Relaxed structures: AlIn5As6

A uniaxial stress strained AlIn5As6 along [010]. Positive strain is tensile. Indices refer to the conventional cell of the ordered crystal (Cm). On the cubic axes of the simpler crystal in which Al and In aren't told apart, [010] is of the type <110>. The atoms and the rest of the lattice relaxed, so that the only stress is the imposed one.

AlIn5As6 (Cm), -3% uniaxial strain along [010], relaxed in PBEsol (GPAW):
{"group": "Cm", "cell": {"a": 7.44, "b": 12.364, "c": 7.441, "beta": 110.22}, "sites": [["Al", "2a", 0.1262, 0, 0.3751], ["As", "2a", 0.0032, 0, 0.02], ["As", "2a", 0.4824, 0, 0.4954], ["As", "4b", 0.0039, 0.1582, 0.4969], ["As", "4b", 0.4992, 0.1678, 0.9996], ["In", "2a", 0.1272, 0.5, 0.8724], ["In", "4b", 0.1262, 0.1633, 0.8729], ["In", "4b", 0.1262, 0.3328, 0.3741]]}

AlIn5As6 (Cm), -3% uniaxial strain along [010], other dimensions held, relaxed in PBEsol (GPAW):
{"group": "Cm", "cell": {"a": 7.358, "b": 12.364, "c": 7.361, "beta": 109.44}, "sites": [["Al", "2a", 0.3739, 0.5, 0.6249], ["As", "2a", 0.0178, 0.5, 0.5045], ["As", "2a", 0.4967, 0.5, 0.9796], ["As", "4b", 0.0005, 0.3321, 0.0004], ["As", "4b", 0.4963, 0.3418, 0.5032], ["In", "2a", 0.3725, 0, 0.1277], ["In", "4b", 0.3738, 0.3368, 0.1272], ["In", "4b", 0.374, 0.1672, 0.6258]]}
